Computed properties of Pb4Ta2O9 (P63/m)

This crystal was built from Ba4Ta2O9 (P63/m) by replacing Ba by Ca, then replacing Ca by Pb.

How was it computed?
Structure relaxed by HSE06 in a DFT program. Relaxed separately: r2SCAN, the hybrid r2SCANh+SOC and the machine-learned potential MACE-MPA-0.

Computing times, on virtual CPUs of a shared AMD EPYC server
Method | k-points | One run
HSE06 | 3×3×1 | 55 s on 2 CPUs
r2SCAN | 5×5×2 | 62 s on 2 CPUs
r2SCAN+rVV10 | 5×5×2 | 33 s on 2 CPUs
r2SCANh+SOC | 3×3×1 | 5.5 min on 12 CPUs
MACE-MPA-0 | n/a | under 1 s on 1 CPU
One run is the wall time to compute the 30-atom cell from scratch, at fixed geometry with those k-points, plus any analysis of its bands, orbitals and charges, which differs between methods. Semilocal runs correct the energies, forces and stresses of HSE06 and r2SCANh+SOC for a coarse k-mesh, and a single run's time leaves them out.

r2SCANh is a global hybrid on r2SCAN. The HSE06 k-mesh is coarse, which can put its gap about 0.05 eV off.

What does the calculation predict?
Property | HSE06 | r2SCAN | r2SCANh+SOC | MACE-MPA-0
Band gap (eV) | 3.83 | 3.13 | 3.49 | n/a
Formation energy (eV/atom) | −1.898 | −2.080 | n/a | −2.088
Volume per atom (Å³) | 16.26 | 16.18 | 16.07 | 16.92
Bulk modulus (GPa) | n/a | n/a | n/a | 88
Highest TO phonon at Γ (cm⁻¹) | 802 | 794 | n/a | 742

In HSE06 the gap is nearly direct.

What is known of its stability?
At 0 K, HSE06 finds it unstable, with imaginary vibration at the zone centre (down to 42i cm⁻¹).

Where are the atoms?
data_Pb4Ta2O9
_symmetry_space_group_name_H-M 'P63/m'
_symmetry_Int_Tables_number 176
_cell_length_a 5.947
_cell_length_b 5.947
_cell_length_c 15.922
_cell_angle_alpha 90
_cell_angle_beta 90
_cell_angle_gamma 120
loop_
_atom_site_label
_atom_site_fract_x
_atom_site_fract_y
_atom_site_fract_z
O1 0.4486 0.0468 0.25
O2 0.3554 0.2703 0.104
Pb1 0 0 0.25
Pb2 0 0 0
Pb3 0.3333 0.6667 0.139
Ta1 0.6667 0.3333 0.1549

Ta has 6 O at 1.88 to 2.16 Å.